Fe2CoMo3O12 (Cmm2)

The starting structure is that of FeSbO4 (Cmm2), with the Fe on one of its sites replaced by Co, and Sb replaced by Mo.

VASP relaxed the atoms and the lattice in PBE+U, with PBE PAW potentials (O, Fe_pv, Co, Mo_pv), a 520 eV cutoff, Gaussian smearing of 0.05 eV, U = 5.3 eV on Fe d, U = 3.32 eV on Co d, U = 4.38 eV on Mo d and 5×5×3 k-points along the computed cell's own vectors. r2SCAN was run once at that geometry, with no U, from the same starting spins. The spins are collinear and spin–orbit coupling is left out, so no moment has an orbital part. An atom's moment is the part within a sphere round it, so the atoms' moments needn't add up to the cell's. In a test, such moments on V to Ni lay typically 0.2 to 0.4 μB from measured ordered moments. In a test, a search of spin orders like the one below ended with antiparallel spins for three in four known antiferromagnets, and with parallel ones for seven in eight ferromagnets.

Computing times, on virtual CPUs of a shared Intel Xeon server
Method | k-points | Work | Runs | Total CPU time
PBE+U (VASP) | 5×5×3 | 1 cell of 18 atoms, relaxed | 6 | 1.7 h
r2SCAN (VASP) | 5×5×3 | 1 cell of 18 atoms, fixed geometry | 1 | 42 min
A total includes any relaxation, mostly from another method's geometry, and further runs for band edges, spin states, other properties or references, whose cells and meshes can differ.

The PBE+U formation energy is against the pure elements, each relaxed by the same method but with no U on Fe, Co or Mo. It includes the fitted corrections of Wang et al. (2021) that the Materials Project uses: −0.687 eV for each O, −2.256 eV for each Fe, −1.638 eV for each Co and −3.202 eV for each Mo. In a test on known compounds, such values lay typically 0.05 eV per atom from measured enthalpies, and over 0.18 in one case of ten. It doesn't show whether the crystal is stable against other compounds.

The crystal is orthorhombic, Cmm2 (No. 35), with a = 6.522 Å, b = 6.639 Å, c = 9.328 Å. These and the sites are of the conventional cell, and the computed one has 18 atoms.

Element | Site | Position | Spin moment in PBE+U (μB) | Spin moment in r2SCAN (μB)
O | 4e | 0, 0.1920, 0.1616 | 0.05 | 0.06
O | 4d | 0.3054, 0, 0.6700 | −0.07 | −0.07
O | 4e | 0, 0.1992, 0.8512 | −0.03 | −0.04
O | 4d | 0.2939, 0, 0.3329 | 0.08 | 0.10
O | 4e | 0, 0.2117, 0.4873 | 0.00 | 0.01
O | 4d | 0.2936, 0, 0.0051 | 0.03 | 0.04
Fe | 2b | 0, 1/2, 0.1656 | 4.30 | 4.09
Fe | 2b | 0, 1/2, 0.8359 | −4.26 | −4.04
Co | 2a | 0, 0, 0.6609 | 2.68 | 2.61
Mo | 2b | 0, 1/2, 0.5125 | 1.02 | 0.81
Mo | 2a | 0, 0, 0.9849 | −0.01 | 0.01
Mo | 2a | 0, 0, 0.3239 | −0.90 | −0.72

Property | Method and value
Net spin moment of the 18-atom cell | PBE+U gives 3.00 μB, r2SCAN gives 2.99 μB
Formation energy | PBE+U gives −1.855 eV/atom
Volume | PBE+U gives 11.22 Å³ per atom

In PBE+U the state given has antiparallel spins that don't cancel, and a gap at the computed k-points. Its spins started with sizes of 5 μB on Fe, 4 μB on Co and 1 μB on some of the Mo. The crystal was first relaxed from a start with parallel spins, and two other patterns of signs were then tried at that geometry. The lower lay 21 meV per atom of Co, Fe or Mo below the first state, so it was relaxed in its turn and is the one given. The first had parallel spins, with a net moment of 15.00 μB for this cell. An order that wasn't tried may lie lower. The relaxation kept the symmetry of the atoms and their starting spins. Any distortions of under 0.02 Å were then averaged out.